Relaxed structures: ZrTaAlC

The crystal structure of ZrTaAlC was changed from P63mc to P-6m2 or P-3m1. The composition was held, and the atoms and the lattice relaxed within each structure's symmetry.

ZrTaAlC (P63mc), relaxed in WC (GPAW):
{"group": "P6_3mc", "cell": {"a": 3.164, "c": 14.238}, "sites": [["Al", "2b", "1/3", "2/3", 0.6658], ["C", "2a", 0, 0, 0.405], ["Ta", "2b", "1/3", "2/3", 0.3218], ["Zr", "2b", "1/3", "2/3", 0.9991]]}

ZrTaAlC (P63mc), relaxed in SCAN+rVV10 (VASP):
{"group": "P6_3mc", "cell": {"a": 3.166, "c": 14.24}, "sites": [["Al", "2b", "1/3", "2/3", 0.6667], ["C", "2a", 0, 0, 0.4038], ["Ta", "2b", "1/3", "2/3", 0.3216], ["Zr", "2b", "1/3", "2/3", 0.9996]]}

ZrTaAlC (P-6m2), relaxed in r2SCAN (our DFT code):
{"group": "P-6m2", "cell": {"a": 3.179, "c": 14.281}, "sites": [["Al", "1a", 0, 0, 0], ["Al", "1d", "1/3", "2/3", 0.5], ["C", "2i", "2/3", "1/3", 0.2376], ["Ta", "2h", "1/3", "2/3", 0.154], ["Zr", "2g", 0, 0, 0.3323]]}

ZrTaAlC (P-6m2), relaxed in revTPSS (VASP):
{"group": "P-6m2", "cell": {"a": 3.166, "c": 14.263}, "sites": [["Al", "1a", 0, 0, 0], ["Al", "1d", "1/3", "2/3", 0.5], ["C", "2i", "2/3", "1/3", 0.2381], ["Ta", "2h", "1/3", "2/3", 0.1541], ["Zr", "2g", 0, 0, 0.3323]]}

ZrTaAlC (P-6m2), relaxed in SCAN+rVV10 (VASP):
{"group": "P-6m2", "cell": {"a": 3.167, "c": 14.217}, "sites": [["Al", "1a", 0, 0, 0], ["Al", "1d", "1/3", "2/3", 0.5], ["C", "2i", "2/3", "1/3", 0.2367], ["Ta", "2h", "1/3", "2/3", 0.1537], ["Zr", "2g", 0, 0, 0.3322]]}

ZrTaAlC (P-3m1), relaxed in r2SCAN (our DFT code):
{"group": "P-3m1", "cell": {"a": 3.198, "c": 14.215}, "sites": [["Al", "2d", "1/3", "2/3", 0.7401], ["C", "1a", 0, 0, 0], ["C", "1b", 0, 0, 0.5], ["Ta", "2d", "1/3", "2/3", 0.4158], ["Zr", "2d", "1/3", "2/3", 0.0917]]}

ZrTaAlC (P-3m1), relaxed in WC (GPAW):
{"group": "P-3m1", "cell": {"a": 3.183, "c": 14.154}, "sites": [["Al", "2d", "1/3", "2/3", 0.7409], ["C", "1a", 0, 0, 0], ["C", "1b", 0, 0, 0.5], ["Ta", "2d", "1/3", "2/3", 0.4156], ["Zr", "2d", "1/3", "2/3", 0.0913]]}

ZrTaAlC (P-3m1), relaxed in revTPSS (VASP):
{"group": "P-3m1", "cell": {"a": 3.187, "c": 14.176}, "sites": [["Al", "2d", "1/3", "2/3", 0.7403], ["C", "1a", 0, 0, 0], ["C", "1b", 0, 0, 0.5], ["Ta", "2d", "1/3", "2/3", 0.4159], ["Zr", "2d", "1/3", "2/3", 0.0919]]}

ZrTaAlC (P-3m1), relaxed in SCAN+rVV10 (VASP):
{"group": "P-3m1", "cell": {"a": 3.186, "c": 14.142}, "sites": [["Al", "2d", "1/3", "2/3", 0.7395], ["C", "1a", 0, 0, 0], ["C", "1b", 0, 0, 0.5], ["Ta", "2d", "1/3", "2/3", 0.4159], ["Zr", "2d", "1/3", "2/3", 0.0921]]}
